Relaxed structures: C10H4Bi2S2

In C10H4Bi2S2, every Bi atom was replaced by P, As or Sb. Each began in the structure of C10H4Bi2S2, and the atoms and the lattice relaxed within its symmetry.

C10H4P2S2 (P21/c), relaxed in r2SCAN+D3(BJ):
{"group": "P2_1/c", "cell": {"a": 3.022, "b": 9.353, "c": 14.908, "beta": 94.69}, "sites": [["C", "4e", 0.3262, 0.6999, 0.064], ["C", "4e", 0.3285, 0.668, 0.9744], ["C", "4e", 0.4048, 0.6546, 0.5828], ["C", "4e", 0.4408, 0.6011, 0.6756], ["C", "4e", 0.4658, 0.5748, 0.5044], ["H", "4e", 0.2719, 0.5662, 0.9417], ["H", "4e", 0.2724, 0.6227, 0.116], ["P", "4e", 0.0308, 0.072, 0.7615], ["S", "4e", 0.4195, 0.6864, 0.4109]]}

C10H4P2S2 (P21/c), relaxed in rVV10:
{"group": "P2_1/c", "cell": {"a": 3.054, "b": 9.437, "c": 14.862, "beta": 94.3}, "sites": [["C", "4e", 0.3377, 0.6681, 0.9753], ["C", "4e", 0.3405, 0.7005, 0.0657], ["C", "4e", 0.4148, 0.6542, 0.5842], ["C", "4e", 0.4495, 0.6003, 0.6775], ["C", "4e", 0.4679, 0.5745, 0.5047], ["H", "4e", 0.2817, 0.5661, 0.9427], ["H", "4e", 0.2912, 0.6234, 0.1186], ["P", "4e", 0.0247, 0.0708, 0.7587], ["S", "4e", 0.4191, 0.6867, 0.41]]}

C10H4P2S2 (P21/c), relaxed in HSE06+D3(BJ):
{"group": "P2_1/c", "cell": {"a": 3.006, "b": 9.296, "c": 14.809, "beta": 95.04}, "sites": [["C", "4e", 0.3022, 0.6998, 0.0639], ["C", "4e", 0.3068, 0.6673, 0.9745], ["C", "4e", 0.3903, 0.6539, 0.5825], ["C", "4e", 0.4266, 0.5989, 0.6755], ["C", "4e", 0.4607, 0.5754, 0.5043], ["H", "4e", 0.2423, 0.6231, 0.1163], ["H", "4e", 0.2488, 0.5648, 0.9416], ["P", "4e", 0.0403, 0.0675, 0.7617], ["S", "4e", 0.4145, 0.6874, 0.4112]]}

C10H4As2S2 (P21/c), relaxed in r2SCAN+D3(BJ):
{"group": "P2_1/c", "cell": {"a": 3.156, "b": 9.225, "c": 15.377, "beta": 95.67}, "sites": [["As", "4e", 0.0165, 0.0713, 0.7622], ["C", "4e", 0.2899, 0.6648, 0.9753], ["C", "4e", 0.2991, 0.6979, 0.0619], ["C", "4e", 0.3985, 0.6549, 0.5804], ["C", "4e", 0.4444, 0.6018, 0.67], ["C", "4e", 0.4587, 0.5757, 0.5044], ["H", "4e", 0.2259, 0.5616, 0.944], ["H", "4e", 0.2434, 0.6209, 0.1126], ["S", "4e", 0.3951, 0.6887, 0.4139]]}

C10H4As2S2 (P21/c), relaxed in rVV10:
{"group": "P2_1/c", "cell": {"a": 3.204, "b": 9.254, "c": 15.393, "beta": 96.66}, "sites": [["As", "4e", 0.0064, 0.5682, 0.7404], ["C", "4e", 0.285, 0.6635, 0.9769], ["C", "4e", 0.3042, 0.698, 0.0637], ["C", "4e", 0.4066, 0.6542, 0.5817], ["C", "4e", 0.4586, 0.5757, 0.5049], ["C", "4e", 0.461, 0.5999, 0.6714], ["H", "4e", 0.218, 0.5595, 0.9458], ["H", "4e", 0.2532, 0.6217, 0.1153], ["S", "4e", 0.3846, 0.6904, 0.4137]]}

C10H4As2S2 (P21/c), relaxed in HSE06+D3(BJ):
{"group": "P2_1/c", "cell": {"a": 3.147, "b": 9.182, "c": 15.294, "beta": 99.69}, "sites": [["As", "4e", 0.0553, 0.557, 0.7391], ["C", "4e", 0.249, 0.6655, 0.9779], ["C", "4e", 0.2889, 0.7014, 0.0648], ["C", "4e", 0.4093, 0.6512, 0.582], ["C", "4e", 0.4511, 0.5756, 0.5051], ["C", "4e", 0.4856, 0.594, 0.672], ["H", "4e", 0.17, 0.5615, 0.947], ["H", "4e", 0.2427, 0.6267, 0.117], ["S", "4e", 0.3506, 0.691, 0.4149]]}

C10H4Sb2S2 (P21/c), relaxed in r2SCAN+D3(BJ):
{"group": "P2_1/c", "cell": {"a": 3.402, "b": 9.061, "c": 16.127, "beta": 97.67}, "sites": [["C", "4e", 0.2643, 0.661, 0.9772], ["C", "4e", 0.2831, 0.6968, 0.0596], ["C", "4e", 0.3967, 0.6542, 0.5774], ["C", "4e", 0.4532, 0.5763, 0.5046], ["C", "4e", 0.4551, 0.5992, 0.6626], ["H", "4e", 0.1963, 0.5555, 0.948], ["H", "4e", 0.2285, 0.6204, 0.1083], ["S", "4e", 0.3764, 0.6929, 0.4182], ["Sb", "4e", 0.0078, 0.5649, 0.736]]}

C10H4Sb2S2 (P21/c), relaxed in rVV10:
{"group": "P2_1/c", "cell": {"a": 3.45, "b": 9.074, "c": 16.114, "beta": 98.15}, "sites": [["C", "4e", 0.2632, 0.6592, 0.9781], ["C", "4e", 0.2852, 0.6963, 0.0609], ["C", "4e", 0.4001, 0.654, 0.5785], ["C", "4e", 0.4538, 0.5763, 0.5049], ["C", "4e", 0.4623, 0.5983, 0.6639], ["H", "4e", 0.1945, 0.553, 0.949], ["H", "4e", 0.2316, 0.6202, 0.1103], ["S", "4e", 0.3739, 0.6946, 0.4176], ["Sb", "4e", 0.0182, 0.5639, 0.7389]]}

C10H4Sb2S2 (P21/c), relaxed in HSE06+D3(BJ):
{"group": "P2_1/c", "cell": {"a": 3.381, "b": 9.018, "c": 15.827, "beta": 99.36}, "sites": [["C", "4e", 0.253, 0.6606, 0.9764], ["C", "4e", 0.279, 0.697, 0.0601], ["C", "4e", 0.3969, 0.6535, 0.578], ["C", "4e", 0.4497, 0.5765, 0.5044], ["C", "4e", 0.4626, 0.5962, 0.6649], ["H", "4e", 0.1816, 0.5547, 0.9465], ["H", "4e", 0.2263, 0.621, 0.1099], ["S", "4e", 0.3661, 0.6939, 0.4165], ["Sb", "4e", 0.027, 0.5543, 0.7376]]}
